Crystal record: ZrFeIrIn (F-43m)

ZrFeIrIn was modelled from TiFeIrIn (F-43m) by replacing Ti by Zr.

How was it computed?
Structure relaxed by r2SCAN in our DFT code. Also run on that structure: RPA@r2SCAN (VASP). Relaxed separately: the hybrid HSE06 (our DFT code) and PBEsol (our DFT code).

Computing times, on virtual CPUs of a shared Intel Xeon server
Method | k-points | One run
r2SCAN (our DFT code) | 10×10×10 | 81 s on 1 CPU
PBEsol (our DFT code) | 10×10×10 | 54 s on 1 CPU
SCAN (VASP) | 10×10×10 | not given
HSE06 (our DFT code) | 8×8×8 | 2.1 min on 4 CPUs
RPA@r2SCAN (VASP) | n/a | not given
One run is the wall time to compute the 4-atom cell from scratch, at fixed geometry with those k-points, plus any analysis of its bands, orbitals and charges, which differs between methods. The RPA's time for a cell covers about twenty starts of its program, on the primitive cell and several k-meshes, which count as one run.

The properties listed below are for a state with no moment on Fe. Spin-orbit coupling is left out of the properties listed below, though the crystal holds Ir. The RPA's numerical error is about 5 meV per atom in a crystal with a clear gap and 15 in one without, or at times three times that, so it doesn't resolve smaller differences. Its formation energies count from magnetic elements whose own energies can be 0.1 to 0.2 eV per atom off. The density of states is a broadened average over interpolated bands, and can be 20% or more from the value at the Fermi level itself.

Where are the atoms?
The crystal is cubic (F-43m). Its primitive cell in extended XYZ format, in Å:
4
Lattice="0 3.1885 3.1885 3.1885 0 3.1885 3.1885 3.1885 0" pbc="T T T"
Zr 0 0 0
Fe 4.783 4.783 4.783
In 3.189 3.189 3.189
Ir 1.594 1.594 1.594

What is known of its stability?
At 0 K, r2SCAN finds no imaginary vibration at the zone centre.

What does the calculation predict?
Band gap (eV): r2SCAN gives 0.03, HSE06 gives 1.00, PBEsol gives 0.00
Formation energy (eV/atom): r2SCAN gives −0.334, HSE06 gives −0.323, PBEsol gives −0.374, RPA@r2SCAN gives −0.427
Volume per atom (Å³): r2SCAN gives 16.21, HSE06 gives 16.16, PBEsol gives 15.88
Bulk modulus (GPa): HSE06 gives 192, PBEsol gives 197
Density of states at E_F (states/eV per atom): PBEsol gives 0.26
Shear modulus (GPa): HSE06 gives 116, PBEsol gives 91
Debye temperature from elasticity (K): HSE06 gives 411, PBEsol gives 367

The r2SCAN gap is so narrow that the bands may be crossed or inverted.